Relaxed structures: CuSbH4

In CuSbH4, every Sb atom was replaced by P, As or Bi. Each began in the structure of CuSbH4, and the atoms and the lattice relaxed within its symmetry.

CuSbH4 (Cmmm), unstable to distortion according to a learned potential, relaxed in rev-vdW-DF2 (VASP):
{"group": "Cmmm", "cell": {"a": 6.285, "b": 7.041, "c": 2.911}, "sites": [["Cu", "2c", 0, 0.5, 0.5], ["H", "4g", 0.1713, 0.5, 0], ["H", "4j", 0, 0.2705, 0.5], ["Sb", "2a", 0, 0, 0]]}

CuPH4 (Cmmm), unstable to distortion according to a learned potential, relaxed in rev-vdW-DF2 (VASP):
{"group": "Cmmm", "cell": {"a": 5.888, "b": 5.978, "c": 2.794}, "sites": [["Cu", "2c", 0, 0.5, 0.5], ["H", "4g", 0.2051, 0.5, 0], ["H", "4j", 0, 0.1775, 0.5], ["P", "2a", 0, 0, 0]]}

CuAsH4 (Cmmm), unstable to distortion according to a learned potential, relaxed in rev-vdW-DF2 (VASP):
{"group": "Cmmm", "cell": {"a": 6.029, "b": 6.062, "c": 2.944}, "sites": [["As", "2a", 0, 0, 0], ["Cu", "2c", 0, 0.5, 0.5], ["H", "4g", 0.186, 0.5, 0], ["H", "4j", 0, 0.2031, 0.5]]}

CuAsH4 (Cmmm), held on the lattice of CuSbH4, relaxed in rev-vdW-DF2 (VASP):
{"group": "Cmmm", "cell": {"a": 6.285, "b": 7.041, "c": 2.911}, "sites": [["As", "2a", 0, 0, 0], ["Cu", "2c", 0, 0.5, 0.5], ["H", "4g", 0.1861, 0.5, 0], ["H", "4j", 0, 0.1725, 0.5]]}
